FePtAs (P-62m)

This crystal was modelled from FePtP (P-62m; itself made from MnNiP by substitution) by replacing P by As.

Structure relaxed by PBE in the program Quantum ESPRESSO. Relaxed separately: the machine-learned potential SevenNet-l3i5.

Computing times, on virtual CPUs of a shared server
Method | k-points | One run
PBE (Quantum ESPRESSO) | 6×6×9 | 2.6 min on 8 CPUs
SevenNet-l3i5 | n/a | under 1 s on 1 CPU
One run is the wall time to compute the 9-atom cell from scratch, at fixed geometry with those k-points, plus any analysis of its bands, orbitals and charges, which differs between methods.

The cell's proportions changed by 55% as it relaxed. A machine-learned potential finds that this structure, once disturbed, distorts and gains at least 7 meV per atom. The density of states is a broadened average over interpolated bands, and can be 20% or more from the value at the Fermi level itself. The spins were started parallel, and another order may lie lower.

Formation energy (eV/atom): PBE gives 0.033, SevenNet-l3i5 gives −0.041
Spin moment per atom (μB): PBE gives 0.96
Volume per atom (Å³): PBE gives 15.02, SevenNet-l3i5 gives 14.47
Density of states at E_F (states/eV per atom): PBE gives 1.03

It has no band gap in PBE, and the states at the Fermi level are mainly Fe d.

At 0 K, SevenNet-l3i5 finds it unstable, with imaginary vibration at the zone centre (down to 64i cm⁻¹). In PBE it is unstable against its elements.

The crystal is hexagonal (P-62m). Its primitive cell in POSCAR format:
FePtAs
1.0
7.3797 0 0
-3.6899 6.391 0
0 0 2.8664
As Fe Pt
3 3 3
Direct
0 0 0
0.3333 0.6667 0.5
0.6667 0.3333 0.5
0.6594 0 0
0 0.6594 0
0.3406 0.3406 0
0.3212 0 0.5
0 0.3212 0.5
0.6788 0.6788 0.5